Relaxed structures: GaAl4P3As2

Films of GaAl4P3As2 with (100) faces were cut to different thicknesses. Each has the bulk's composition, and bare surfaces. Indices refer to the conventional cell of the ordered crystal (Imm2). The in-plane lattice was held at the bulk's, and all atoms relaxed.

The (100) surface of GaAl4P3As2 (Imm2), 4.0 Å film, relaxed in PBE (VASP):
20
Lattice="5.5955 0 0 0 19.7777 0 0 0 14.9789" pbc="T T F"
As 3.974 7.863 6.096
As 3.974 11.915 6.096
P 3.971 3.903 6.412
P 3.971 15.874 6.412
P 3.964 0 6.486
Ga 2.989 9.889 7.08
Al 3.02 5.891 7.197
Al 3.02 13.887 7.197
Al 3.045 1.971 7.357
Al 3.045 17.807 7.357
Al 0.247 7.918 7.622
Al 0.247 11.86 7.622
Al 0.222 3.998 7.782
Al 0.222 15.78 7.782
Ga 0.191 0 7.899
P 1.166 9.889 8.493
P 1.174 5.986 8.567
P 1.174 13.792 8.567
As 1.176 2.026 8.883
As 1.176 17.752 8.883

The (100) surface of GaAl4P3As2 (Imm2), 5.9 Å film, relaxed in PBE (VASP):
30
Lattice="5.5955 0 0 0 19.7777 0 0 0 16.9577" pbc="T T F"
As 4.213 7.876 6.234
As 4.213 11.901 6.234
P 4.212 0 6.301
P 4.19 3.947 6.355
P 4.19 15.831 6.355
Al 3.068 1.959 6.86
Al 2.986 5.871 6.906
Ga 2.968 9.889 6.88
Al 2.986 13.907 6.906
Al 3.068 17.818 6.86
Ga 5.302 0 8.479
As 1.208 1.999 8.479
Al 5.323 4.01 8.479
P 1.198 5.93 8.479
Al 5.393 7.902 8.479
P 1.182 9.889 8.479
Al 5.393 11.876 8.479
P 1.198 13.848 8.479
Al 5.323 15.768 8.479
As 1.208 17.779 8.479
Al 3.068 1.959 10.098
Al 2.986 5.871 10.052
Ga 2.968 9.889 10.078
Al 2.986 13.907 10.052
Al 3.068 17.818 10.098
P 4.19 3.947 10.603
P 4.19 15.831 10.603
P 4.212 0 10.657
As 4.213 7.876 10.724
As 4.213 11.901 10.724

The (100) surface of GaAl4P3As2 (Imm2), 7.9 Å film, relaxed in PBE (VASP):
40
Lattice="5.5955 0 0 0 19.7777 0 0 0 18.9366" pbc="T T F"
As 4.205 7.861 6.163
As 4.205 11.917 6.163
P 4.224 0 6.359
P 4.198 3.933 6.366
P 4.198 15.845 6.366
Ga 3.047 9.889 6.93
Al 3.118 1.957 6.999
Al 3.052 5.866 7.002
Al 3.052 13.912 7.002
Al 3.118 17.82 6.999
Al 5.5 7.905 8.287
Al 5.5 11.872 8.287
Ga 5.398 0 8.441
Al 5.414 4.006 8.394
Al 5.414 15.772 8.394
P 1.257 5.929 8.517
P 1.248 9.889 8.458
P 1.257 13.849 8.517
As 1.27 2.003 8.578
As 1.27 17.775 8.578
P 4.055 3.96 10.42
As 4.068 7.886 10.359
As 4.068 11.891 10.359
P 4.055 15.818 10.42
P 4.046 0 10.478
Al 2.616 5.883 10.543
Ga 2.6 9.889 10.495
Al 2.616 13.895 10.543
Al 2.702 1.983 10.65
Al 2.702 17.794 10.65
Al 0.254 4.023 11.935
Al 0.321 7.932 11.937
Al 0.321 11.846 11.937
Al 0.254 15.755 11.935
Ga 0.249 0 12.007
P 1.4 5.956 12.57
P 1.427 9.889 12.578
P 1.4 13.822 12.57
As 1.407 2.028 12.774
As 1.407 17.75 12.774
